Relaxed structures: HfPtSi

Films of HfPtSi with (010) faces were cut to different thicknesses. Each has the bulk's composition, and bare surfaces. The in-plane lattice was held at the bulk's, and all atoms relaxed.

The (010) surface of HfPtSi (Pnma), 3.9 Å film, relaxed in PBEsol (VASP):
12
Lattice="7.4935 0 0 0 6.525 0 0 0 14.9324" pbc="T T F"
Si 0.405 1.979 6.221
Si 3.341 5.242 6.221
Pt 3.306 1.336 6.397
Pt 0.44 4.599 6.397
Hf 5.316 3.235 6.992
Hf 5.925 6.497 6.992
Hf 1.569 0.028 7.94
Hf 2.178 3.29 7.94
Pt 7.053 1.926 8.535
Pt 4.187 5.189 8.535
Si 4.152 1.283 8.712
Si 7.088 4.546 8.712

The (010) surface of HfPtSi (Pnma), 5.8 Å film, relaxed in PBEsol (VASP):
18
Lattice="7.4935 0 0 0 6.525 0 0 0 16.8649" pbc="T T F"
Si 1.01 1.776 6.331
Si 2.737 5.039 6.331
Pt 3.32 0.932 6.568
Pt 0.427 4.195 6.568
Hf 6.311 0.174 6.659
Hf 4.929 3.437 6.659
Si 4.6 1.468 8.432
Pt 6.957 2.199 8.432
Hf 2.333 3.17 8.432
Si 6.641 4.731 8.432
Pt 4.284 5.461 8.432
Hf 1.414 6.433 8.432
Hf 6.311 0.174 10.206
Hf 4.929 3.437 10.206
Pt 3.32 0.932 10.297
Pt 0.427 4.195 10.297
Si 1.01 1.776 10.534
Si 2.737 5.039 10.534

The (010) surface of HfPtSi (Pnma), 7.7 Å film, relaxed in PBEsol (VASP):
24
Lattice="7.4935 0 0 0 6.525 0 0 0 18.7973" pbc="T T F"
Si 1.039 1.764 6.29
Si 2.708 5.027 6.29
Pt 3.336 0.909 6.582
Pt 0.411 4.172 6.582
Hf 6.327 0.233 6.668
Hf 4.914 3.495 6.668
Pt 6.958 2.234 8.442
Hf 2.383 3.141 8.371
Pt 4.282 5.497 8.442
Hf 1.364 6.403 8.371
Si 4.616 1.519 8.466
Si 6.625 4.781 8.466
Si 0.869 1.744 10.331
Si 2.878 5.006 10.331
Hf 6.13 0.122 10.426
Pt 3.211 1.028 10.355
Hf 5.111 3.384 10.426
Pt 0.535 4.291 10.355
Hf 2.58 3.03 12.129
Hf 1.167 6.292 12.129
Pt 7.083 2.353 12.216
Pt 4.157 5.616 12.216
Si 4.786 1.498 12.507
Si 6.454 4.761 12.507
